Trigonal Pb2SiGeN4 from first principles

This crystal was derived from PbSiN2 (P3m1; itself made from GaN by substitution) by making a 1 + 1 superlattice of Si and Ge (0001) planes (on the ordered crystal's own axes).

Method
Our DFT code relaxed the cell in PBE+D3(BJ), with our DFT code's soft PAW datasets, plane waves to 420 eV, Gaussian smearing of 0.02 eV. That geometry also served for the hybrid HSE06@PBE (GPAW). A copy was also relaxed with the machine-learned potential MACE-MPA-0+D3(BJ).

A machine-learned potential finds that this structure, once disturbed, distorts and gains at least 17 meV per atom. Spin-orbit coupling is left out of the properties listed below, though the crystal holds Pb.

Structure
The crystal is trigonal (P3m1). Its primitive cell in extended XYZ format, in Å:
8
Lattice="3.1817 0 0 -1.5908 2.7554 0 0 0 14.3909" pbc="T T T"
N 0 0 5.694
N 0 0 12.787
N 1.591 0.918 3.254
N 1.591 0.918 10.594
Ge 0 0 3.854
Si 0 0 11.067
Pb 1.591 0.918 7.004
Pb 1.591 0.918 14.104

Properties
Method | Band gap (eV) | Formation energy (eV/atom) | Volume per atom (Å³) | Harmonic-mean hole mass (m_e)
PBE+D3(BJ) | 0.81 | 0.082 | 15.77 | 0.49
HSE06@PBE | 1.43 | n/a | n/a | n/a
MACE-MPA-0+D3(BJ) | n/a | −0.044 | 16.36 | n/a

In PBE+D3(BJ) the gap is indirect; the valence edge is mainly N p.

Stability
At 0 K, PBE+D3(BJ) finds a vibration that is very soft or unstable. In PBE+D3(BJ) it is unstable against its elements.

Computing times, on virtual CPUs of a shared Intel Xeon (Granite Rapids) server
Method | k-points | One run
PBE+D3(BJ) (our DFT code) | 9×9×2 | not given
GLLB-SC (GPAW) | 9×9×2 | 1.7 min on 2 CPUs
HSE06@PBE (GPAW) | 5×5×1 | 90 s on 2 CPUs
MACE-MPA-0+D3(BJ) | n/a | under 1 s on 1 CPU
One run is the wall time to compute the 8-atom cell from scratch, at fixed geometry with those k-points, plus any analysis of its bands, orbitals and charges, which differs between methods.